Relaxed structures: Ga3Al2B3P8

One point defect at a time was put into Ga3Al2B3P8: Al-on-B antisite (site 1 of 3); B vacancy (site 3 of 3). The perfect cell has 32 atoms. Its lattice was held, and the atoms relaxed.

Ga3Al2B3P8 (P222), relaxed in r2SCAN+SOC:
{"group": "P222", "cell": {"a": 5.065, "b": 5.096, "c": 10.445}, "sites": [["Al", "2q", 0, 0, 0.2448], ["B", "1b", 0.5, 0, 0], ["B", "1c", 0, 0.5, 0], ["B", "1g", 0, 0.5, 0.5], ["Ga", "1f", 0.5, 0, 0.5], ["Ga", "2t", 0.5, 0.5, 0.244], ["P", "4u", 0.223, 0.2766, 0.6164], ["P", "4u", 0.2541, 0.2448, 0.1033]]}

A neutral Al-on-B antisite (site 1 of 3) in Ga3Al2B3P8 (P222), 32-atom cell, relaxed in r2SCAN:
{"group": "F222", "cell": {"a": 10.135, "b": 10.191, "c": 20.881}, "sites": [["Al", "4d", 0.25, 0.25, 0.75], ["Al", "16k", 0.2498, 0.0056, 0.1262], ["B", "4c", 0.25, 0.25, 0.25], ["B", "8g", 0, 0, 0.2518], ["B", "8h", 0.25, 0.25, 0.5036], ["Ga", "4a", 0, 0, 0], ["Ga", "4b", 0, 0, 0.5], ["Ga", "16k", 0.0067, 0.2494, 0.1264], ["P", "16k", 0.1099, 0.1102, 0.6918], ["P", "16k", 0.1235, 0.1224, 0.1993], ["P", "16k", 0.1372, 0.1375, 0.94], ["P", "16k", 0.1415, 0.1407, 0.4449]]}

A neutral Al-on-B antisite (site 1 of 3) in Ga3Al2B3P8 (P222), 32-atom cell, relaxed in PBEsol:
{"group": "F222", "cell": {"a": 10.077, "b": 10.152, "c": 20.862}, "sites": [["Al", "4d", 0.25, 0.25, 0.75], ["Al", "16k", 0.2496, 0.0061, 0.1262], ["B", "4c", 0.25, 0.25, 0.25], ["B", "8g", 0, 0, 0.2516], ["B", "8h", 0.25, 0.25, 0.5042], ["Ga", "4a", 0, 0, 0], ["Ga", "4b", 0, 0, 0.5], ["Ga", "16k", 0.0077, 0.249, 0.1265], ["P", "16k", 0.109, 0.1096, 0.6918], ["P", "16k", 0.1237, 0.1223, 0.2001], ["P", "16k", 0.1374, 0.138, 0.9399], ["P", "16k", 0.1424, 0.1415, 0.4454]]}

A neutral Al-on-B antisite (site 1 of 3) in Ga3Al2B3P8 (P222), 32-atom cell, relaxed in r2SCAN+SOC:
{"group": "F222", "cell": {"a": 10.13, "b": 10.192, "c": 20.89}, "sites": [["Al", "4d", 0.25, 0.25, 0.75], ["Al", "16k", 0.2497, 0.0056, 0.1262], ["B", "4c", 0.25, 0.25, 0.25], ["B", "8g", 0, 0, 0.2518], ["B", "8h", 0.25, 0.25, 0.5036], ["Ga", "4a", 0, 0, 0], ["Ga", "4b", 0, 0, 0.5], ["Ga", "16k", 0.0067, 0.2494, 0.1264], ["P", "16k", 0.1099, 0.1101, 0.6918], ["P", "16k", 0.1235, 0.1224, 0.1993], ["P", "16k", 0.1372, 0.1375, 0.94], ["P", "16k", 0.1415, 0.1407, 0.4449]]}

A neutral B vacancy (site 3 of 3) in Ga3Al2B3P8 (P222), 32-atom cell, relaxed in r2SCAN:
{"group": "F222", "cell": {"a": 10.135, "b": 10.191, "c": 20.881}, "sites": [["Al", "16k", 0.2463, 0.0012, 0.1229], ["B", "4a", 0, 0, 0], ["B", "4b", 0, 0, 0.5], ["B", "4d", 0.25, 0.25, 0.75], ["B", "8h", 0.25, 0.25, 0.0021], ["Ga", "8g", 0, 0, 0.2467], ["Ga", "16k", 0.002, 0.2477, 0.8782], ["P", "16k", 0.1216, 0.1221, 0.4477], ["P", "16k", 0.1258, 0.124, 0.9503], ["P", "16k", 0.1388, 0.1367, 0.6923], ["P", "16k", 0.1398, 0.1441, 0.1901]]}

A neutral B vacancy (site 3 of 3) in Ga3Al2B3P8 (P222), 32-atom cell, relaxed in PBEsol:
{"group": "F222", "cell": {"a": 10.077, "b": 10.152, "c": 20.862}, "sites": [["Al", "16k", 0.245, 0.0031, 0.1233], ["B", "4a", 0, 0, 0], ["B", "4b", 0, 0, 0.5], ["B", "4d", 0.25, 0.25, 0.75], ["B", "8h", 0.25, 0.25, 0.0016], ["Ga", "8g", 0, 0, 0.245], ["Ga", "16k", 0, 0.2467, 0.8779], ["P", "16k", 0.122, 0.1223, 0.4485], ["P", "16k", 0.1254, 0.1235, 0.9503], ["P", "16k", 0.1388, 0.1369, 0.6927], ["P", "16k", 0.146, 0.1507, 0.1929]]}

A neutral B vacancy (site 3 of 3) in Ga3Al2B3P8 (P222), 32-atom cell, relaxed in r2SCAN+SOC:
{"group": "F222", "cell": {"a": 10.13, "b": 10.192, "c": 20.89}, "sites": [["Al", "16k", 0.2463, 0.0011, 0.1228], ["B", "4a", 0, 0, 0], ["B", "4b", 0, 0, 0.5], ["B", "4d", 0.25, 0.25, 0.75], ["B", "8h", 0.25, 0.25, 0.0021], ["Ga", "8g", 0, 0, 0.2466], ["Ga", "16k", 0.0019, 0.2476, 0.8782], ["P", "16k", 0.1216, 0.122, 0.4477], ["P", "16k", 0.1258, 0.124, 0.9503], ["P", "16k", 0.1387, 0.1368, 0.6923], ["P", "16k", 0.1398, 0.1439, 0.1901]]}
